Relaxed structures: WMo3S8

In WMo3S8, one S atom in 16 (site 4 of 4) was replaced by Sb or I. All runs used one cell of 24 atoms, in which the atoms and the lattice relaxed.

Sb substituting for S (site 4 of 4) in WMo3S8 (Pmm2), 1 in 16, spin-polarized, relaxed in rev-vdW-DF2 (VASP):
24
Lattice="6.356 0 0 -3.178 -0.0032 -5.5047 0 12.5992 0.0091" pbc="T T T"
S 3.178 1.453 -4.598
Sb 0 1.963 -4.593
W 0 6.36 -4.584
W 3.178 6.368 -4.587
S 0 10.948 -4.581
S 3.178 10.919 -4.587
S -1.596 4.799 -3.657
S 1.596 4.799 -3.657
S -1.587 7.934 -3.665
S 1.587 7.934 -3.665
Mo -1.594 12.475 -3.662
Mo 1.594 12.475 -3.662
S 1.583 1.454 -1.837
S 4.773 1.454 -1.837
Mo 1.587 6.37 -1.82
Mo 4.769 6.37 -1.82
S 1.584 10.92 -1.826
S 4.772 10.92 -1.826
S 0 4.79 -0.907
S 3.178 4.799 -0.916
S 0 7.939 -0.909
S 3.178 7.937 -0.906
Mo 0 12.496 -0.912
Mo 3.178 12.476 -0.918

Sb substituting for S (site 4 of 4) in WMo3S8 (Pmm2), 1 in 16, spin-polarized, relaxed in r2SCAN+rVV10 (VASP):
24
Lattice="6.3677 0 0 -3.1839 -0.0028 -5.5139 0 12.7034 0.0082" pbc="T T T"
S 3.184 1.429 -4.605
Sb 0 1.946 -4.599
W 0 6.419 -4.593
W 3.184 6.427 -4.595
S 3.184 11.03 -4.596
S 0 11.063 -4.589
S -1.598 4.875 -3.667
S 1.598 4.875 -3.667
S -1.59 7.976 -3.674
S 1.59 7.976 -3.674
Mo -1.596 12.576 -3.67
Mo 1.596 12.576 -3.67
S 1.586 1.428 -1.839
S 4.781 1.428 -1.839
Mo 1.59 6.429 -1.824
Mo 4.777 6.429 -1.824
S 1.587 11.033 -1.829
S 4.781 11.033 -1.829
S 0 4.865 -0.907
S 3.184 4.873 -0.915
S 0 7.982 -0.909
S 3.184 7.981 -0.906
Mo 0 12.59 -0.913
Mo 3.184 12.576 -0.917

I substituting for S (site 4 of 4) in WMo3S8 (Pmm2), 1 in 16, relaxed in rev-vdW-DF2 (VASP):
24
Lattice="6.3684 0 0 -3.1842 0.0012 -5.5141 0 12.6394 -0.0032" pbc="T T T"
S 3.184 1.458 -4.594
I 0 1.97 -4.601
W 0 6.378 -4.602
W 3.184 6.386 -4.604
S 0 11.022 -4.601
S 3.184 10.959 -4.593
S -1.6 4.818 -3.673
S 1.6 4.818 -3.673
S -1.589 7.951 -3.679
S 1.589 7.951 -3.679
Mo -1.625 12.527 -3.66
Mo 1.625 12.527 -3.66
S 1.59 1.461 -1.839
S 4.778 1.461 -1.839
Mo 1.589 6.385 -1.831
Mo 4.779 6.385 -1.831
S 1.596 10.957 -1.844
S 4.772 10.957 -1.844
Mo 3.184 12.528 -0.965
S 0 4.806 -0.917
S 3.184 4.815 -0.928
S 0 7.955 -0.918
S 3.184 7.952 -0.915
Mo 0 12.537 -0.923
